HoFe2SiC (Cmcm)

The starting structure is Materials Project mp-1207148.

Method
VASP relaxed the atoms and the lattice in PBE, with PBE PAW potentials (C, Si, Fe_pv, Ho_3), a 520 eV cutoff, Gaussian smearing of 0.1 eV and 7×4×3 k-points along the computed cell's own vectors. The spins are collinear and spin–orbit coupling is left out, so no moment has an orbital part. An atom's moment is the part within a sphere round it, so the atoms' moments needn't add up to the cell's. In a test, such moments on V to Ni lay typically 0.2 to 0.4 μB from measured ordered moments. In a test, a search of spin orders like the one below ended with antiparallel spins for three in four known antiferromagnets, and with parallel ones for seven in eight ferromagnets.

Computing times, on virtual CPUs of a shared server
Method | k-points | Work | Runs | Total CPU time
PBE (VASP) | 7×4×3 | 1 cell of 20 atoms, relaxed | 10 | 4.8 h
A total includes any relaxation, mostly from another method's geometry, and further runs for band edges, spin states, other properties or references, whose cells and meshes can differ.

The 4f electrons of Ho are frozen in the core, as in Ho³⁺, so no computed moment includes theirs. By Hund's rules the free ion has 10 μB, from spin and orbit together, and a crystal's field can lower that. The PBE formation energy is against the pure elements, each relaxed by the same method, and has no fitted corrections. In a test on known compounds, such values lay typically 0.05 eV per atom from measured enthalpies, and over 0.18 in one case of ten. It doesn't show whether the crystal is stable against other compounds.

Results
Net spin moment of the 20-atom cell, without the 4f electrons of Ho: PBE gives 0.00 μB
Formation energy: PBE gives −0.542 eV/atom
Volume: PBE gives 13.07 Å³ per atom

In PBE the state given has antiparallel spins that cancel, and no gap or one of under 0.1 eV. Its spins started with sizes of 3 μB on Fe. The cell was doubled to hold this order. The crystal was first relaxed from a start with parallel spins, and two other patterns of signs were then tried at that geometry. The lower lay 1 meV per atom of Fe below the first state, so it was relaxed in its turn and is the one given. The first had no atom with a moment of 0.1 μB or more, with a net moment of 0.06 μB for this cell. So small a difference leaves the true order open. The relaxation kept the symmetry of the atoms and their starting spins. Any distortions of under 0.02 Å were then averaged out.

Structure
The crystal is orthorhombic (Cmcm). Its 20-atom cell in extended XYZ format, in Å:
20
Lattice="3.7286 0 0 0 0 6.7485 0 -10.388 0" pbc="T T T"
C 0 0 0
C 0 0 3.374
C 1.864 -5.194 0
C 1.864 -5.194 3.374
Si 1.864 -8 1.687
Si 1.864 -2.388 5.061
Si 0 -2.806 1.687
Si 0 -7.582 5.061
Fe 1.864 -3.47 0.414
Fe 1.864 -6.918 6.334
Fe 1.864 -6.918 3.788
Fe 1.864 -3.47 2.96
Fe 0 -8.664 0.414
Fe 0 -1.724 6.334
Fe 0 -1.724 3.788
Fe 0 -8.664 2.96
Ho 1.864 -0.516 1.687
Ho 1.864 -9.872 5.061
Ho 0 -5.71 1.687
Ho 0 -4.678 5.061

Spin moments in μB, without the 4f electrons of Ho, in the same order of atoms:
PBE: 0.00 0.00 0.00 0.00 0.03 −0.03 −0.03 0.03 0.66 −0.66 −0.66 0.66 −0.66 0.66 0.66 −0.66 −0.03 0.03 0.03 −0.03